Relaxed structures: Ge5Si3C2

In Ge5Si3C2, every Ge atom was replaced by Sn or Pb. Each began in the structure of Ge5Si3C2, and the atoms and the lattice relaxed within its symmetry.

Sn5Si3C2 (Cm), unstable to distortion according to a learned potential, relaxed in PBE (VASP):
{"group": "Cm", "cell": {"a": 23.967, "b": 3.272, "c": 5.532, "beta": 102.15}, "sites": [["C", "2a", 0.2205, 0.5, 0.8722], ["C", "2a", 0.2694, 0.5, 0.745], ["Si", "2a", 0.1395, 0.5, 0.7447], ["Si", "2a", 0.2886, 0, 0.5991], ["Si", "2a", 0.3793, 0, 0.4949], ["Sn", "2a", 0.119, 0, 0.3288], ["Sn", "2a", 0.2219, 0, 0.1449], ["Sn", "2a", 0.3669, 0.5, 0.049], ["Sn", "2a", 0.4965, 0.5, 0.1317], ["Sn", "2a", 0.4984, 0, 0.6398]]}

Pb5Si3C2 (Cm), unstable to distortion according to a learned potential, relaxed in PBE (VASP):
{"group": "Cm", "cell": {"a": 21.317, "b": 3.274, "c": 6.961, "beta": 90.4}, "sites": [["C", "2a", 0.2278, 0, 0.1113], ["C", "2a", 0.2768, 0, 0.2268], ["Pb", "2a", 0.0359, 0, 0.2264], ["Pb", "2a", 0.1449, 0, 0.569], ["Pb", "2a", 0.2926, 0.5, 0.6904], ["Pb", "2a", 0.3992, 0.5, 0.0217], ["Pb", "2a", 0.4826, 0, 0.6498], ["Si", "2a", 0.0924, 0.5, 0.9048], ["Si", "2a", 0.199, 0.5, 0.9906], ["Si", "2a", 0.3489, 0, 0.3592]]}
